Crystal record: SrCuMnAs2 (I-4m2)

The starting structure is that of BaCu2As2 (I4/mmm), with Ba replaced by Sr and half of the Cu replaced by Mn in one ordered arrangement.

Method
Structure relaxed by PBEsol in the program VASP. Relaxed separately: the machine-learned potential SevenNet-l3i5.

Computing times, on virtual CPUs of a shared Intel Xeon server
Method | k-points | One run
PBEsol (VASP) | 10×10×10 | 79 s on 4 CPUs
SevenNet-l3i5 | n/a | under 1 s on 1 CPU
One run is the wall time to compute the 5-atom cell from scratch, at fixed geometry with those k-points, plus any analysis of its bands, orbitals and charges, which differs between methods.

The formation energy's elemental references include antiferromagnetic fcc Mn. The density of states is a broadened average over interpolated bands, and can be 20% or more from the value at the Fermi level itself. Bulk SrCuMnAs2 was computed with parallel spins. At its relaxed geometry under PBEsol, the lower of two antiparallel starts ends within 15 meV per magnetic atom, so the true order is left open.

Structure
Tetragonal, I-4m2 (No. 119), with a = 4.030 Å, c = 11.874 Å
Mn 2c (0, 1/2, 1/4)
Cu 2d (1/2, 0, 1/4)
As 4e (0, 0, 0.3667)
Sr 2a (0, 0, 0)

Properties
Property | PBEsol | SevenNet-l3i5
Formation energy (eV/atom) | −0.549 | −0.585
Spin moment per atom (μB) | 0.74 | n/a
Volume per atom (Å³) | 19.29 | 20.67
Bulk modulus (GPa) | n/a | 49
Density of states at E_F (states/eV per atom) | 0.40 | n/a

It has no band gap in PBEsol.

Stability
At 0 K, SevenNet-l3i5 finds no imaginary vibration in a supercell of 20 atoms.